Crystal record: Ti4ZnRh (P4/nmm)

This crystal was modelled from Ti2Rh (I4/mmm) by making a 2 + 2 superlattice of Rh and Zn (001) planes.

Method
VASP relaxed the cell in r2SCAN, with PBE PAW potentials (Ti_sv, Zn, Rh_pv), a 450 eV cutoff, Gaussian smearing of 0.1 eV. That geometry also served for all-electron PBEsol+SOC (FLEUR). A copy was also relaxed with PBEsol (VASP) and the machine-learned potential PET-MAD-S 1.6.

Computing times, on virtual CPUs of a shared Intel Xeon server
Method | k-points | One run
r2SCAN (VASP) | 10×10×2 | not given
r2SCAN (GPAW) | 10×10×2 | 10 min on 8 CPUs
PBEsol (VASP) | 10×10×2 | not given
PBEsol+SOC (FLEUR) | 10×10×2 | not given
v2-sregTM (VASP) | 10×10×2 | not given
PET-MAD-S 1.6 | n/a | under 1 s on 1 CPU
One run is the wall time to compute the 12-atom cell from scratch, at fixed geometry with those k-points, plus any analysis of its bands, orbitals and charges, which differs between methods.

The density of states is a broadened average over interpolated bands, and can be 20% or more from the value at the Fermi level itself.

Structure
{"space_group": "P4/nmm (No. 129, origin choice 1)", "abc_angstrom": [3.048, 3.048, 20.255], "angles": [90, 90, 90], "sites": [["Ti", "2c", 0.5, 0, 0.0444], ["Ti", "2c", 0, 0.5, 0.4571], ["Ti", "2c", 0, 0.5, 0.3], ["Ti", "2c", 0.5, 0, 0.2124], ["Zn", "2c", 0, 0.5, 0.1288], ["Rh", "2c", 0.5, 0, 0.3785]]}

Stability
At 0 K, PET-MAD-S 1.6 finds no imaginary vibration in a supercell of 48 atoms.

Properties
Method | Formation energy (eV/atom) | Volume per atom (Å³) | Bulk modulus (GPa) | Density of states within 0.4 eV of E_F (states/eV per atom)
r2SCAN | −0.436 | 15.68 | n/a | 0.64
PBEsol | −0.399 | 15.26 | n/a | 0.73
PBEsol+SOC | n/a | n/a | n/a | 0.76
PET-MAD-S 1.6 | −0.437 | 15.69 | 124 | n/a

It has no band gap in r2SCAN, and the states at the Fermi level are mainly Ti d.